Relaxed structures: MgSnO2

The Mg and Sn atoms of MgSnO2 were arranged in different patterns on the sites that they share. All patterns used one cell of 16 atoms with 8 of these sites, and the atoms and the lattice relaxed.

MgSnO2 (Imma), relaxed in LDA (our DFT code):
{"group": "Imma", "cell": {"a": 5.434, "b": 5.484, "c": 8.48}, "sites": [["Mg", "4e", 0, 0.25, 0.2854], ["O", "8g", 0.25, 0.0055, 0.75], ["Sn", "4e", 0, 0.25, 0.8753]]}

MgSnO2 (P4mm), relaxed in r2SCAN+D3(BJ) (our DFT code):
{"group": "P4mm", "cell": {"a": 3.813, "c": 4.756}, "sites": [["Mg", "1a", 0, 0, 0.6439], ["O", "2c", 0, 0.5, 0.5267], ["Sn", "1b", 0.5, 0.5, 0.3027]]}

MgSnO2 (P4mm), relaxed in LDA (our DFT code):
{"group": "P4mm", "cell": {"a": 3.792, "c": 4.681}, "sites": [["Mg", "1a", 0, 0, 0.6443], ["O", "2c", 0, 0.5, 0.5278], ["Sn", "1b", 0.5, 0.5, 0.3002]]}

MgSnO2 (Pmm2), Pmm2 order with 75% unlike pairs, unstable to distortion according to a learned potential, relaxed in r2SCAN+D3(BJ) (our DFT code):
{"group": "Pmm2", "cell": {"a": 5.451, "b": 5.456, "c": 8.901}, "sites": [["Mg", "1a", 0, 0, 0.3191], ["Mg", "1a", 0, 0, 0.8045], ["Mg", "1c", 0.5, 0, 0.7118], ["Mg", "1d", 0.5, 0.5, 0.314], ["O", "4i", 0.2491, 0.2528, 0.7483], ["O", "4i", 0.2514, 0.247, 0.2657], ["Sn", "1b", 0, 0.5, 0.1459], ["Sn", "1b", 0, 0.5, 0.6318], ["Sn", "1c", 0.5, 0, 0.1444], ["Sn", "1d", 0.5, 0.5, 0.8727]]}

MgSnO2 (Pmm2), Pmm2 order with 75% unlike pairs, unstable to distortion according to a learned potential, relaxed in PBE+D3(BJ) (VASP):
{"group": "Pmm2", "cell": {"a": 5.518, "b": 5.524, "c": 8.53}, "sites": [["Mg", "1a", 0, 0, 0.3264], ["Mg", "1a", 0, 0, 0.7994], ["Mg", "1c", 0.5, 0, 0.7039], ["Mg", "1d", 0.5, 0.5, 0.3205], ["O", "4i", 0.2495, 0.2506, 0.7427], ["O", "4i", 0.2517, 0.2464, 0.2742], ["Sn", "1b", 0, 0.5, 0.1459], ["Sn", "1b", 0, 0.5, 0.6188], ["Sn", "1c", 0.5, 0, 0.1445], ["Sn", "1d", 0.5, 0.5, 0.8731]]}

MgSnO2 (Pmm2), Pmm2 order with 75% unlike pairs, unstable to distortion according to a learned potential, relaxed in LDA (our DFT code):
{"group": "Pmm2", "cell": {"a": 5.417, "b": 5.422, "c": 8.742}, "sites": [["Mg", "1a", 0, 0, 0.3186], ["Mg", "1a", 0, 0, 0.8065], ["Mg", "1c", 0.5, 0, 0.7131], ["Mg", "1d", 0.5, 0.5, 0.3125], ["O", "4i", 0.249, 0.2525, 0.7499], ["O", "4i", 0.2512, 0.247, 0.2647], ["Sn", "1b", 0, 0.5, 0.1424], ["Sn", "1b", 0, 0.5, 0.631], ["Sn", "1c", 0.5, 0, 0.1415], ["Sn", "1d", 0.5, 0.5, 0.876]]}

MgSnO2 (Pmm2), Pmm2 order with 67% unlike pairs, unstable to distortion according to a learned potential, relaxed in r2SCAN+D3(BJ) (our DFT code):
{"group": "Pmm2", "cell": {"a": 5.451, "b": 5.457, "c": 8.897}, "sites": [["Mg", "1b", 0, 0.5, 0.3191], ["Mg", "1b", 0, 0.5, 0.8045], ["Mg", "1c", 0.5, 0, 0.3141], ["Mg", "1d", 0.5, 0.5, 0.7118], ["O", "4i", 0.2491, 0.2472, 0.7482], ["O", "4i", 0.2514, 0.253, 0.2658], ["Sn", "1a", 0, 0, 0.1459], ["Sn", "1a", 0, 0, 0.6317], ["Sn", "1c", 0.5, 0, 0.8727], ["Sn", "1d", 0.5, 0.5, 0.1444]]}

MgSnO2 (Pmm2), Pmm2 order with 67% unlike pairs, unstable to distortion according to a learned potential, relaxed in PBE+D3(BJ) (VASP):
{"group": "Pmm2", "cell": {"a": 5.518, "b": 5.524, "c": 8.53}, "sites": [["Mg", "1b", 0, 0.5, 0.3264], ["Mg", "1b", 0, 0.5, 0.7994], ["Mg", "1c", 0.5, 0, 0.3205], ["Mg", "1d", 0.5, 0.5, 0.7039], ["O", "4i", 0.2495, 0.2494, 0.7427], ["O", "4i", 0.2517, 0.2536, 0.2742], ["Sn", "1a", 0, 0, 0.1459], ["Sn", "1a", 0, 0, 0.6188], ["Sn", "1c", 0.5, 0, 0.8731], ["Sn", "1d", 0.5, 0.5, 0.1445]]}

MgSnO2 (Pmm2), Pmm2 order with 67% unlike pairs, unstable to distortion according to a learned potential, relaxed in LDA (our DFT code):
{"group": "Pmm2", "cell": {"a": 5.417, "b": 5.423, "c": 8.744}, "sites": [["Mg", "1b", 0, 0.5, 0.3184], ["Mg", "1b", 0, 0.5, 0.8067], ["Mg", "1c", 0.5, 0, 0.3122], ["Mg", "1d", 0.5, 0.5, 0.7133], ["O", "4i", 0.249, 0.2475, 0.7502], ["O", "4i", 0.2512, 0.253, 0.2645], ["Sn", "1a", 0, 0, 0.1422], ["Sn", "1a", 0, 0, 0.6313], ["Sn", "1c", 0.5, 0, 0.8761], ["Sn", "1d", 0.5, 0.5, 0.1413]]}
